Relaxed structures: GeSb4Se7

Shear strain was applied to GeSb4Se7 between [1-100] and [0001]. The strain is the decrease of the right angle between them, in hundredths of a radian. Indices refer to the conventional cell of the ordered crystal (P-3m1). Only the atoms relaxed in the strained cells.

GeSb4Se7 (P-3m1), relaxed in optPBE-vdW (VASP):
{"group": "P-3m1", "cell": {"a": 4.093, "c": 22.877}, "sites": [["Ge", "1a", 0, 0, 0], ["Sb", "2d", "1/3", "2/3", 0.1552], ["Sb", "2d", "1/3", "2/3", 0.4166], ["Se", "1b", 0, 0, 0.5], ["Se", "2c", 0, 0, 0.2235], ["Se", "2d", "1/3", "2/3", 0.6522], ["Se", "2d", "1/3", "2/3", 0.9291]]}

GeSb4Se7 (P-3m1), +1.5% shear strain between [1-100] and [0001], relaxed in r2SCAN+rVV10 (our DFT code):
{"group": "C2/m", "cell": {"a": 6.957, "b": 4.017, "c": 22.525, "beta": 90.86}, "sites": [["Ge", "2a", 0, 0, 0], ["Sb", "4i", 0.1636, 0.5, 0.4166], ["Sb", "4i", 0.1721, 0.5, 0.1546], ["Se", "2c", 0, 0, 0.5], ["Se", "4i", 0.0078, 0, 0.2231], ["Se", "4i", 0.1645, 0.5, 0.9297], ["Se", "4i", 0.1723, 0.5, 0.6523]]}

GeSb4Se7 (P-3m1), +1.5% shear strain between [1-100] and [0001], relaxed in rVV10 (our DFT code):
{"group": "C2/m", "cell": {"a": 7.128, "b": 4.115, "c": 22.415, "beta": 90.86}, "sites": [["Ge", "2a", 0, 0, 0], ["Sb", "4i", 0.1643, 0.5, 0.4146], ["Sb", "4i", 0.1709, 0.5, 0.1587], ["Se", "2c", 0, 0, 0.5], ["Se", "4i", 0.0063, 0, 0.2286], ["Se", "4i", 0.1651, 0.5, 0.9275], ["Se", "4i", 0.1713, 0.5, 0.6556]]}

GeSb4Se7 (P-3m1), +1.5% shear strain between [1-100] and [0001], relaxed in optPBE-vdW (VASP):
{"group": "C2/m", "cell": {"a": 7.089, "b": 4.093, "c": 22.879, "beta": 90.86}, "sites": [["Ge", "2a", 0, 0, 0], ["Sb", "4i", 0.1637, 0.5, 0.4166], ["Sb", "4i", 0.1722, 0.5, 0.1551], ["Se", "2c", 0, 0, 0.5], ["Se", "4i", 0.008, 0, 0.2234], ["Se", "4i", 0.1644, 0.5, 0.9292], ["Se", "4i", 0.1723, 0.5, 0.6522]]}

GeSb4Se7 (P-3m1), +1.5% shear strain between [1-100] and [0001], relaxed in LDA (GPAW):
{"group": "C2/m", "cell": {"a": 6.883, "b": 3.974, "c": 21.507, "beta": 90.86}, "sites": [["Ge", "2a", 0, 0, 0], ["Sb", "4i", 0.1644, 0.5, 0.4142], ["Sb", "4i", 0.1707, 0.5, 0.1586], ["Se", "2c", 0, 0, 0.5], ["Se", "4i", 0.0059, 0, 0.2307], ["Se", "4i", 0.1653, 0.5, 0.9279], ["Se", "4i", 0.1711, 0.5, 0.6583]]}

GeSb4Se7 (P-3m1), +3% shear strain between [1-100] and [0001], relaxed in r2SCAN+rVV10 (our DFT code):
{"group": "C2/m", "cell": {"a": 6.958, "b": 4.017, "c": 22.526, "beta": 91.72}, "sites": [["Ge", "2a", 0, 0, 0], ["Sb", "4i", 0.1608, 0.5, 0.4167], ["Sb", "4i", 0.1772, 0.5, 0.1544], ["Se", "2c", 0, 0, 0.5], ["Se", "4i", 0.0153, 0, 0.2229], ["Se", "4i", 0.1624, 0.5, 0.9298], ["Se", "4i", 0.1777, 0.5, 0.6522]]}

GeSb4Se7 (P-3m1), +3% shear strain between [1-100] and [0001], relaxed in rVV10 (our DFT code):
{"group": "C2/m", "cell": {"a": 7.129, "b": 4.115, "c": 22.417, "beta": 91.72}, "sites": [["Ge", "2a", 0, 0, 0], ["Sb", "4i", 0.1621, 0.5, 0.4147], ["Sb", "4i", 0.1748, 0.5, 0.1585], ["Se", "2c", 0, 0, 0.5], ["Se", "4i", 0.0124, 0, 0.2284], ["Se", "4i", 0.1637, 0.5, 0.9276], ["Se", "4i", 0.1759, 0.5, 0.6555]]}

GeSb4Se7 (P-3m1), +3% shear strain between [1-100] and [0001], relaxed in optPBE-vdW (VASP):
{"group": "C2/m", "cell": {"a": 7.09, "b": 4.093, "c": 22.881, "beta": 91.72}, "sites": [["Ge", "2a", 0, 0, 0], ["Sb", "4i", 0.1608, 0.5, 0.4167], ["Sb", "4i", 0.1773, 0.5, 0.1549], ["Se", "2c", 0, 0, 0.5], ["Se", "4i", 0.0156, 0, 0.2232], ["Se", "4i", 0.1624, 0.5, 0.9293], ["Se", "4i", 0.1778, 0.5, 0.652]]}

GeSb4Se7 (P-3m1), +3% shear strain between [1-100] and [0001], relaxed in LDA (GPAW):
{"group": "C2/m", "cell": {"a": 6.884, "b": 3.974, "c": 21.508, "beta": 91.72}, "sites": [["Ge", "2a", 0, 0, 0], ["Sb", "4i", 0.1623, 0.5, 0.4143], ["Sb", "4i", 0.1743, 0.5, 0.1583], ["Se", "2c", 0, 0, 0.5], ["Se", "4i", 0.0116, 0, 0.2304], ["Se", "4i", 0.164, 0.5, 0.928], ["Se", "4i", 0.1754, 0.5, 0.6581]]}

GeSb4Se7 (P-3m1), +4.5% shear strain between [1-100] and [0001], relaxed in r2SCAN+rVV10 (our DFT code):
{"group": "C2/m", "cell": {"a": 6.959, "b": 4.017, "c": 22.529, "beta": 92.58}, "sites": [["Ge", "2a", 0, 0, 0], ["Sb", "4i", 0.158, 0.5, 0.4168], ["Sb", "4i", 0.1821, 0.5, 0.1541], ["Se", "2c", 0, 0, 0.5], ["Se", "4i", 0.0227, 0, 0.2225], ["Se", "4i", 0.1604, 0.5, 0.9299], ["Se", "4i", 0.183, 0.5, 0.652]]}

GeSb4Se7 (P-3m1), +4.5% shear strain between [1-100] and [0001], relaxed in rVV10 (our DFT code):
{"group": "C2/m", "cell": {"a": 7.13, "b": 4.115, "c": 22.42, "beta": 92.58}, "sites": [["Ge", "2a", 0, 0, 0], ["Sb", "4i", 0.1599, 0.5, 0.4149], ["Sb", "4i", 0.1787, 0.5, 0.1582], ["Se", "2c", 0, 0, 0.5], ["Se", "4i", 0.0184, 0, 0.228], ["Se", "4i", 0.1623, 0.5, 0.9278], ["Se", "4i", 0.1804, 0.5, 0.6552]]}

GeSb4Se7 (P-3m1), +4.5% shear strain between [1-100] and [0001], relaxed in optPBE-vdW (VASP):
{"group": "C2/m", "cell": {"a": 7.091, "b": 4.093, "c": 22.884, "beta": 92.58}, "sites": [["Ge", "2a", 0, 0, 0], ["Sb", "4i", 0.158, 0.5, 0.4169], ["Sb", "4i", 0.1822, 0.5, 0.1546], ["Se", "2c", 0, 0, 0.5], ["Se", "4i", 0.0231, 0, 0.2229], ["Se", "4i", 0.1603, 0.5, 0.9294], ["Se", "4i", 0.1833, 0.5, 0.6518]]}

GeSb4Se7 (P-3m1), +4.5% shear strain between [1-100] and [0001], relaxed in LDA (GPAW):
{"group": "C2/m", "cell": {"a": 6.885, "b": 3.974, "c": 21.511, "beta": 92.58}, "sites": [["Ge", "2a", 0, 0, 0], ["Sb", "4i", 0.1602, 0.5, 0.4146], ["Sb", "4i", 0.178, 0.5, 0.1579], ["Se", "2c", 0, 0, 0.5], ["Se", "4i", 0.0173, 0, 0.2299], ["Se", "4i", 0.1626, 0.5, 0.9282], ["Se", "4i", 0.1797, 0.5, 0.6578]]}
